Relaxed structures: V2Cr3

In V2Cr3, a fraction x of the Cr atoms was replaced by Mo. Every composition used one cell of 10 atoms with 6 of these sites, and the atoms and the lattice relaxed.

V2Cr3 (I4/mmm), relaxed in BEEF-vdW (VASP):
{"group": "I4/mmm", "cell": {"a": 2.898, "c": 14.543}, "sites": [["Cr", "2a", 0, 0, 0], ["Cr", "4e", 0, 0, 0.2031], ["V", "4e", 0, 0, 0.4004]]}

V2Cr2Mo (Amm2), relaxed in PBEsol (our DFT code):
{"group": "Amm2", "cell": {"a": 4.153, "b": 4.143, "c": 14.684}, "sites": [["Cr", "2a", 0, 0, 0.2046], ["Cr", "2a", 0, 0, 0.7982], ["Cr", "2b", 0.5, 0, 0.2999], ["Cr", "2b", 0.5, 0, 0.4988], ["Mo", "2a", 0, 0, 0.9997], ["Mo", "2b", 0.5, 0, 0.7024], ["V", "2a", 0, 0, 0.3977], ["V", "2a", 0, 0, 0.5997], ["V", "2b", 0.5, 0, 0.0995], ["V", "2b", 0.5, 0, 0.8994]]}

V2Cr2Mo (Amm2), relaxed in r2SCAN+rVV10 (our DFT code):
{"group": "Amm2", "cell": {"a": 4.17, "b": 4.157, "c": 14.752}, "sites": [["Cr", "2a", 0, 0, 0.2051], ["Cr", "2a", 0, 0, 0.7979], ["Cr", "2b", 0.5, 0, 0.2996], ["Cr", "2b", 0.5, 0, 0.4989], ["Mo", "2a", 0, 0, 0.9997], ["Mo", "2b", 0.5, 0, 0.7028], ["V", "2a", 0, 0, 0.3977], ["V", "2a", 0, 0, 0.5996], ["V", "2b", 0.5, 0, 0.0993], ["V", "2b", 0.5, 0, 0.8994]]}

V2CrMo2 (I4mm), relaxed in r2SCAN (our DFT code):
{"group": "I4mm", "cell": {"a": 3.018, "c": 15.078}, "sites": [["Cr", "2a", 0, 0, 0.1996], ["Mo", "2a", 0, 0, 0.0012], ["Mo", "2a", 0, 0, 0.7958], ["V", "2a", 0, 0, 0.4005], ["V", "2a", 0, 0, 0.603]]}

V2CrMo2 (I4mm), relaxed in PBEsol (our DFT code):
{"group": "I4mm", "cell": {"a": 2.998, "c": 14.976}, "sites": [["Cr", "2a", 0, 0, 0.1993], ["Mo", "2a", 0, 0, 0.0013], ["Mo", "2a", 0, 0, 0.7961], ["V", "2a", 0, 0, 0.4004], ["V", "2a", 0, 0, 0.6029]]}

V2CrMo2 (I4mm), relaxed in BEEF-vdW (VASP):
{"group": "I4mm", "cell": {"a": 3.036, "c": 15.166}, "sites": [["Cr", "2a", 0, 0, 0.1993], ["Mo", "2a", 0, 0, 0.0013], ["Mo", "2a", 0, 0, 0.796], ["V", "2a", 0, 0, 0.4003], ["V", "2a", 0, 0, 0.6031]]}

V2CrMo2 (I4mm), relaxed in r2SCAN+rVV10 (our DFT code):
{"group": "I4mm", "cell": {"a": 3.011, "c": 15.043}, "sites": [["Cr", "2a", 0, 0, 0.1995], ["Mo", "2a", 0, 0, 0.0012], ["Mo", "2a", 0, 0, 0.7958], ["V", "2a", 0, 0, 0.4005], ["V", "2a", 0, 0, 0.603]]}

V2CrMo2 (I4mm), relaxed in HSE06 (our DFT code):
{"group": "I4mm", "cell": {"a": 3.001, "c": 15.012}, "sites": [["Cr", "2a", 0, 0, 0.1994], ["Mo", "2a", 0, 0, 0.0007], ["Mo", "2a", 0, 0, 0.7953], ["V", "2a", 0, 0, 0.401], ["V", "2a", 0, 0, 0.6036]]}

V2CrMo2 (started in I4mm), relaxed in HISS (our DFT code):
{"group": "Fmm2", "cell": {"a": 4.23, "b": 4.232, "c": 14.985}, "sites": [["Cr", "4a", 0, 0, 0.8007], ["Mo", "4a", 0, 0, 0.205], ["Mo", "4a", 0, 0, 0.9996], ["V", "4a", 0, 0, 0.3958], ["V", "4a", 0, 0, 0.5988]]}

V4CrMo5 (Amm2), relaxed in PBEsol (our DFT code):
{"group": "Amm2", "cell": {"a": 4.285, "b": 4.284, "c": 15.127}, "sites": [["Cr", "2a", 0, 0, 0.8001], ["Mo", "2a", 0, 0, 0.2015], ["Mo", "2a", 0, 0, 0.9988], ["Mo", "2b", 0.5, 0, 0.3013], ["Mo", "2b", 0.5, 0, 0.5001], ["Mo", "2b", 0.5, 0, 0.7014], ["V", "2a", 0, 0, 0.3994], ["V", "2a", 0, 0, 0.5994], ["V", "2b", 0.5, 0, 0.0985], ["V", "2b", 0.5, 0, 0.8996]]}

V4CrMo5 (Amm2), relaxed in r2SCAN+rVV10 (our DFT code):
{"group": "Amm2", "cell": {"a": 4.303, "b": 4.303, "c": 15.193}, "sites": [["Cr", "2a", 0, 0, 0.7999], ["Mo", "2a", 0, 0, 0.2017], ["Mo", "2a", 0, 0, 0.9989], ["Mo", "2b", 0.5, 0, 0.3012], ["Mo", "2b", 0.5, 0, 0.5001], ["Mo", "2b", 0.5, 0, 0.7015], ["V", "2a", 0, 0, 0.3993], ["V", "2a", 0, 0, 0.5994], ["V", "2b", 0.5, 0, 0.0985], ["V", "2b", 0.5, 0, 0.8994]]}

V2Mo3 (Fmmm), relaxed in r2SCAN (our DFT code):
{"group": "Fmmm", "cell": {"a": 4.357, "b": 4.358, "c": 15.355}, "sites": [["Mo", "4a", 0, 0, 0], ["Mo", "8i", 0, 0, 0.1994], ["V", "8i", 0, 0, 0.4015]]}

V2Mo3 (Fmmm), relaxed in PBEsol (our DFT code):
{"group": "Fmmm", "cell": {"a": 4.327, "b": 4.328, "c": 15.255}, "sites": [["Mo", "4a", 0, 0, 0], ["Mo", "8i", 0, 0, 0.1992], ["V", "8i", 0, 0, 0.4015]]}

V2Mo3 (Fmmm), relaxed in BEEF-vdW (VASP):
{"group": "Fmmm", "cell": {"a": 4.381, "b": 4.383, "c": 15.446}, "sites": [["Mo", "4a", 0, 0, 0], ["Mo", "8i", 0, 0, 0.1992], ["V", "8i", 0, 0, 0.4014]]}

V2Mo3 (Fmmm), relaxed in r2SCAN+rVV10 (our DFT code):
{"group": "Fmmm", "cell": {"a": 4.346, "b": 4.347, "c": 15.32}, "sites": [["Mo", "4a", 0, 0, 0], ["Mo", "8i", 0, 0, 0.1993], ["V", "8i", 0, 0, 0.4015]]}

V2Mo3 (Fmmm), relaxed in HISS (our DFT code):
{"group": "Fmmm", "cell": {"a": 4.321, "b": 4.324, "c": 15.236}, "sites": [["Mo", "4a", 0, 0, 0], ["Mo", "8i", 0, 0, 0.1991], ["V", "8i", 0, 0, 0.4013]]}
